Relaxed structures: TaW6

Films of TaW6 with (001) faces were cut to different thicknesses. Each has the bulk's composition, and bare surfaces. Indices refer to the conventional cell of the ordered crystal (C2/m). On the cubic axes of the simpler crystal in which Ta and W aren't told apart, (001) is of the type {310}. The in-plane lattice was held at the bulk's, and all atoms relaxed.

The (001) surface of TaW6 (C2/m), 7.0 Å film, relaxed in PBEsol:
7
Lattice="3.1666 0 0 -1.5833 5.0128 0 0 0 19.0192" pbc="T T F"
W 0 2.003 6.706
W 1.583 0.066 7.471
W 1.583 3.06 8.458
Ta 0 1.006 9.51
W 0 3.965 10.561
W 1.583 1.946 11.548
W 0 0.009 12.313

The (001) surface of TaW6 (C2/m), 14.0 Å film, relaxed in PBEsol:
14
Lattice="3.1666 0 0 -1.5833 5.0128 0 0 0 26.0367" pbc="T T F"
W 0 1.943 6.697
W 1.583 0.047 7.472
W 1.583 3.033 8.471
Ta 0 0.992 9.523
W 0 3.982 10.531
W 1.583 2.019 11.538
W 0 0.006 12.526
W 0 3.013 13.511
W 1.583 1 14.498
W 1.583 4.05 15.505
Ta 0 2.027 16.514
W 0 4.999 17.566
W 1.583 2.972 18.565
W 0 1.076 19.339

The (001) surface of TaW6 (C2/m), 21.1 Å film, relaxed in PBEsol:
21
Lattice="3.1666 0 0 -1.5833 5.0128 0 0 0 33.0541" pbc="T T F"
W 0 1.944 6.7
W 1.583 0.045 7.472
W 1.583 3.033 8.474
Ta 0 0.994 9.524
W 0 3.982 10.531
W 1.583 2.018 11.539
W 0 0.001 12.522
W 0 3.006 13.516
W 1.583 0.993 14.5
W 1.583 4.033 15.511
Ta 0 2.013 16.527
W 0 5.005 17.543
W 1.583 3.032 18.554
W 0 1.019 19.538
W 0 4.024 20.532
W 1.583 2.007 21.515
W 0 0.043 22.523
Ta 0 3.032 23.53
W 1.583 0.992 24.58
W 1.583 3.98 25.582
W 0 2.082 26.354
